TaWN (R3m)

TaWN was built from Mo2N (R-3m) by replacing Mo by Ta, then making a 1 + 1 superlattice of Ta and W (0001) planes.

Structure relaxed by LDA in the program Quantum ESPRESSO. Relaxed separately: the machine-learned potential PET-OMat-S, r2SCAN+rVV10 (VASP) and PBEsol (GPAW).

Computing times, on virtual CPUs of a shared server
Method | k-points | One run
LDA (Quantum ESPRESSO) | 15×15×15 | 96 s on 2 CPUs
PBEsol (GPAW) | 15×15×15 | not given
r2SCAN+rVV10 (VASP) | 15×15×15 | not given
PET-OMat-S | n/a | under 1 s on 1 CPU
One run is the wall time to compute the 3-atom cell from scratch, at fixed geometry with those k-points, plus any analysis of its bands, orbitals and charges, which differs between methods.

The density of states is a broadened average over interpolated bands, and can be 20% or more from the value at the Fermi level itself.

data_TaWN
_symmetry_space_group_name_H-M 'R3m'
_symmetry_Int_Tables_number 160
_cell_length_a 2.893
_cell_length_b 2.893
_cell_length_c 15.223
_cell_angle_alpha 90
_cell_angle_beta 90
_cell_angle_gamma 120
loop_
_atom_site_label
_atom_site_fract_x
_atom_site_fract_y
_atom_site_fract_z
N1 0 0 0.9983
W1 0 0 0.2456
Ta1 0 0 0.7561

Method | Formation energy (eV/atom) | Volume per atom (Å³) | Bulk modulus (GPa) | Density of states within 0.4 eV of E_F (states/eV per atom)
LDA | −0.694 | 12.26 | n/a | 0.47
PET-OMat-S | −0.427 | 12.79 | 277 | n/a
r2SCAN+rVV10 | −0.544 | 12.65 | n/a | 0.44
PBEsol | −0.541 | 12.50 | n/a | 0.48

It has no band gap in LDA, and the states at the Fermi level are mainly W d and Ta d.

At 0 K, PET-OMat-S finds no imaginary vibration in a supercell of 24 atoms.